Trigonal Cd2Mg2SeTe3 from first principles

Cd2Mg2SeTe3 was built from Cd2Zn2SeTe3 (P3m1; itself made from CdTe by substitution) by replacing Zn by Mg.

We optimised the atoms and lattice with plane-wave r2SCAN in VASP, keeping the symmetry. We then ran the hybrid HSE06 (VASP) on the result. For comparison we relaxed it with PBEsol (GPAW) and the machine-learned potential MACE-MPA-0.

Computing times, on virtual CPUs of a shared Intel Xeon server
Method | k-points | One run
r2SCAN (VASP) | 9×9×3 | not given
r2SCAN (GPAW) | 9×9×3 | 4.4 min on 4 CPUs
PBEsol (GPAW) | 9×9×3 | 3.2 min on 2 CPUs
HSE06 (VASP) | 5×5×1 | not given
MACE-MPA-0 | n/a | under 1 s on 1 CPU
One run is the wall time to compute the 8-atom cell from scratch, at fixed geometry with those k-points, plus any analysis of its bands, orbitals and charges, which differs between methods.

Spin-orbit coupling is left out of the properties listed below, though the crystal holds Te.

The crystal is trigonal (P3m1). Its primitive cell in extended XYZ format, in Å:
8
Lattice="4.5191 0 0 -2.2595 3.9136 0 0 0 14.77" pbc="T T T"
Mg 2.26 1.305 3.726
Mg 2.26 1.305 10.866
Se 0 2.609 10.252
Cd 0 2.609 14.722
Cd 0 2.609 7.588
Te 0 2.609 2.794
Te 2.26 1.305 6.534
Te 2.26 1.305 13.676

Property | Method and value
Band gap (eV) | r2SCAN gives 1.73, HSE06 gives 2.02, PBEsol gives 1.19
Formation energy (eV/atom) | r2SCAN gives −0.874, PBEsol gives −0.667, MACE-MPA-0 gives −0.746
Volume per atom (Å³) | r2SCAN gives 32.65, PBEsol gives 31.82, MACE-MPA-0 gives 34.00
Bulk modulus (GPa) | MACE-MPA-0 gives 35
Harmonic-mean electron mass (m_e) | r2SCAN gives 0.153
Harmonic-mean hole mass (m_e) | r2SCAN gives 0.36

In r2SCAN the gap is direct; the valence edge is mainly Te p; the conduction edge is mainly Te s and Cd s.

At 0 K, MACE-MPA-0 finds no imaginary vibration in a supercell of 32 atoms.